Relaxed structures: Ga7AlAs8

In Ga7AlAs8, every As atom was replaced by P, Sb or Bi. Each began in the structure of Ga7AlAs8, and the atoms and the lattice relaxed within its symmetry.

Ga7AlP8 (P-4m2), held on the lattice of Ga7AlAs8, relaxed in PBEsol:
{"group": "P-4m2", "cell": {"a": 4.008, "c": 22.585}, "sites": [["Al", "1d", 0, 0, 0.5], ["Ga", "1a", 0, 0, 0], ["Ga", "2e", 0, 0, 0.2498], ["Ga", "2f", 0.5, 0.5, 0.1249], ["Ga", "2f", 0.5, 0.5, 0.3747], ["P", "2g", 0, 0.5, 0.0625], ["P", "2g", 0, 0.5, 0.3122], ["P", "2g", 0, 0.5, 0.5626], ["P", "2g", 0, 0.5, 0.8126]]}
